HfVNbN3 (Imm2)

This crystal was built from HfTiNbN3 (Imm2; itself made from HfN by substitution) by replacing Ti by V.

Method
VASP relaxed the cell in PBEsol, with PBE PAW potentials (N, V_sv, Nb_sv, Hf_pv), a 520 eV cutoff, Gaussian smearing of 0.1 eV. A copy was also relaxed with the machine-learned potential PET-MAD-S 1.6.

Computing times, on virtual CPUs of a shared server
Method | k-points | One run
PBEsol (VASP) | 12×12×12 | 3 min on 2 CPUs
PET-MAD-S 1.6 | n/a | under 1 s on 1 CPU
One run is the wall time to compute the 6-atom cell from scratch, at fixed geometry with those k-points, plus any analysis of its bands, orbitals and charges, which differs between methods.

A machine-learned potential finds that this structure, once disturbed, distorts and gains at least 18 meV per atom. The density of states is a broadened average over interpolated bands, and can be 20% or more from the value at the Fermi level itself.

Properties
Formation energy (eV/atom): PBEsol gives −1.447, PET-MAD-S 1.6 gives −1.412
Volume per atom (Å³): PBEsol gives 10.26, PET-MAD-S 1.6 gives 10.50
Density of states at E_F (states/eV per atom): PBEsol gives 0.43

It has no band gap in PBEsol, and the states at the Fermi level are mainly V d.

Stability
At 0 K, PET-MAD-S 1.6 finds it unstable, with imaginary vibration at the zone centre (down to 150i cm⁻¹).

Structure
The crystal is orthorhombic (Imm2). Its primitive cell in fractional coordinates:
a, b, c = 3.058, 4.315, 5.363 Å; α, β, γ = 113.72°, 106.56°, 90°
N 0.3307 0.8307 0.6614
N 0.004 0.504 0.008
N 0.6593 0.1593 0.3187
V 0.6838 0.6838 0.3675
Nb 0.3229 0.3229 0.6457
Hf 0.9994 0.9994 0.9987